Relaxed structures: SnPb2S3

Films of SnPb2S3 with (110) faces were cut to different thicknesses. Each has the bulk's composition, and bare surfaces. Indices refer to the conventional cell of the ordered crystal (I4/mmm). On the cubic axes of the simpler crystal in which Pb and Sn aren't told apart, (110) is of the type {100}. The in-plane lattice was held at the bulk's, and all atoms relaxed.

The (110) surface of SnPb2S3 (I4/mmm), 6.0 Å film, relaxed in PBE (Quantum ESPRESSO):
12
Lattice="9.4156 0 0 -1.8844 5.6511 0 0 0 15.9785" pbc="T T F"
Sn 0 0 6.618
Pb 5.64 1.881 6.563
Pb 1.891 3.77 6.563
S 2.792 0.931 6.726
S 4.739 4.72 6.726
S -0.942 2.826 6.786
S 0 0 9.193
S 5.681 1.894 9.253
S 1.85 3.757 9.253
Pb 2.834 0.945 9.416
Sn -0.942 2.826 9.361
Pb 4.698 4.706 9.416

The (110) surface of SnPb2S3 (I4/mmm), 8.9 Å film, relaxed in PBE (Quantum ESPRESSO):
18
Lattice="9.4156 0 0 -1.8844 5.6511 0 0 0 18.9569" pbc="T T F"
S 2.767 0.923 6.578
Pb 5.668 1.89 6.596
Pb 1.863 3.761 6.596
S 4.765 4.729 6.578
Sn 0 0 6.671
S -0.942 2.826 6.655
S 0 0 9.478
Pb 2.836 0.946 9.478
S 5.687 1.896 9.478
Sn -0.942 2.826 9.478
S 1.844 3.755 9.478
Pb 4.695 4.705 9.478
Sn 0 0 12.286
S -0.942 2.826 12.302
S 2.767 0.923 12.379
Pb 5.668 1.89 12.361
Pb 1.863 3.761 12.361
S 4.765 4.729 12.379

The (110) surface of SnPb2S3 (I4/mmm), 11.9 Å film, relaxed in PBE (Quantum ESPRESSO):
24
Lattice="9.4156 0 0 -1.8844 5.6511 0 0 0 21.9354" pbc="T T F"
Sn 0 0 6.486
Pb 5.624 1.875 6.478
Pb 1.907 3.776 6.478
S 2.797 0.933 6.568
S -0.942 2.826 6.64
S 4.735 4.719 6.568
S 0 0 9.082
S 5.677 1.893 9.213
Sn -0.942 2.826 9.234
S 1.854 3.758 9.213
Pb 2.815 0.939 9.321
Pb 4.716 4.712 9.321
Pb 5.658 1.887 12.615
Pb 1.873 3.764 12.615
Sn 0 0 12.701
S 2.796 0.932 12.723
S 4.735 4.719 12.723
S -0.942 2.826 12.853
S 0 0 15.295
S 5.677 1.893 15.367
Sn -0.942 2.826 15.449
S 1.854 3.758 15.367
Pb 2.849 0.95 15.458
Pb 4.682 4.701 15.458
